In2BrI (Cm)

The starting structure is that of InI (Cmcm), with 1/2 of the I replaced by Br in one ordered arrangement.

Method
We optimised the atoms and lattice with plane-wave LDA in VASP, keeping the symmetry. We then ran the hybrid HSE06@PBE (GPAW) and LAK (VASP) on the result. For comparison we relaxed it with the machine-learned potential PET-OMAD-S.

Computing times, on virtual CPUs of a shared server
Method | k-points | One run
LDA (VASP) | 6×6×6 | not given
LAK (VASP) | 6×6×6 | not given
HSE06@PBE (GPAW) | 3×3×3 | 13 min on 6 CPUs
PET-OMAD-S | n/a | under 1 s on 1 CPU
One run is the wall time to compute the 12-atom cell from scratch, at fixed geometry with those k-points, plus any analysis of its bands, orbitals and charges, which differs between methods.

Spin-orbit coupling is left out of the properties listed below, though the crystal holds I. The formation energy's elemental references include the Br2 molecule and the I2 molecule. In LDA, the conduction edge lies off the points of symmetry and was only roughly located, which at times puts the electron mass 10% or more off.

Structure
The crystal is monoclinic (Cm). Its primitive cell in POSCAR format:
In2BrI
1.0
-4.5474 0 0
2.2737 7.5556 0.0013
2.2737 0.5644 -10.817
Br In I
3 6 3
Direct
0.6364 0.7866 0.4863
0.031 0.8802 0.1819
0.9656 0.1153 0.8159
0.2827 0.8795 0.6858
0.3918 0.7921 0.9914
0.6083 0.2081 0.0085
0.7053 0.1035 0.3072
0.9622 0.5651 0.3594
0.0484 0.4464 0.6504
0.3658 0.2219 0.5097
0.2967 0.4373 0.1561
0.7057 0.564 0.8474

Properties
Property | Method and value
Band gap (eV) | LDA gives 0.57, HSE06@PBE gives 0.92, LAK gives 0.96
Formation energy (eV/atom) | LDA gives −0.749, PET-OMAD-S gives −0.630
Volume per atom (Å³) | LDA gives 30.97, PET-OMAD-S gives 32.56
Bulk modulus (GPa) | PET-OMAD-S gives 20
Harmonic-mean electron mass (m_e) | LDA gives 0.165

In LDA the gap is nearly direct; the valence edge is mainly In s.

Stability
At 0 K, PET-OMAD-S finds no imaginary vibration in a supercell of 48 atoms.